Relaxed structures: Pb2TiSnO6

Biaxial strain was applied to Pb2TiSnO6 in the (110) plane. Positive strain is tensile. The atoms and the rest of the lattice relaxed, so that the only stress is the imposed one.

Pb2TiSnO6 (P4mm), +1.2% biaxial strain in the (110) plane, relaxed in PBEsol (VASP):
{"group": "Cmm2", "cell": {"a": 5.598, "b": 5.714, "c": 8.272}, "sites": [["O", "2b", 0, 0.5, 0.4976], ["O", "2b", 0, 0.5, 0.9768], ["O", "4c", 0.25, 0.25, 0.2662], ["O", "4c", 0.25, 0.25, 0.7407], ["Pb", "2a", 0, 0, 0.4576], ["Pb", "2a", 0, 0, 0.9287], ["Sn", "2b", 0, 0.5, 0.2189], ["Ti", "2b", 0, 0.5, 0.7162]]}

Pb2TiSnO6 (P4mm), +2.4% biaxial strain in the (110) plane, relaxed in PBEsol (VASP):
{"group": "Cmm2", "cell": {"a": 5.553, "b": 5.782, "c": 8.37}, "sites": [["O", "2b", 0, 0.5, 0.4996], ["O", "2b", 0, 0.5, 0.9784], ["O", "4c", 0.25, 0.25, 0.2682], ["O", "4c", 0.25, 0.25, 0.7411], ["Pb", "2a", 0, 0, 0.4558], ["Pb", "2a", 0, 0, 0.9257], ["Sn", "2b", 0, 0.5, 0.2172], ["Ti", "2b", 0, 0.5, 0.7144]]}

Pb2TiSnO6 (P4mm), +3.6% biaxial strain in the (110) plane, relaxed in PBEsol (VASP):
{"group": "Cmm2", "cell": {"a": 5.512, "b": 5.85, "c": 8.468}, "sites": [["O", "2b", 0, 0.5, 0.5016], ["O", "2b", 0, 0.5, 0.9801], ["O", "4c", 0.25, 0.25, 0.2699], ["O", "4c", 0.25, 0.25, 0.7415], ["Pb", "2a", 0, 0, 0.4539], ["Pb", "2a", 0, 0, 0.9229], ["Sn", "2b", 0, 0.5, 0.2156], ["Ti", "2b", 0, 0.5, 0.7129]]}

Pb2TiSnO6 (P4mm), +3.6% biaxial strain in the (110) plane, other dimensions held, relaxed in PBEsol (VASP):
{"group": "Cmm2", "cell": {"a": 5.646, "b": 5.85, "c": 8.468}, "sites": [["O", "2b", 0, 0.5, 0.5025], ["O", "2b", 0, 0.5, 0.9811], ["O", "4c", 0.25, 0.25, 0.2708], ["O", "4c", 0.25, 0.25, 0.7415], ["Pb", "2a", 0, 0, 0.4515], ["Pb", "2a", 0, 0, 0.9197], ["Sn", "2b", 0, 0.5, 0.217], ["Ti", "2b", 0, 0.5, 0.7135]]}
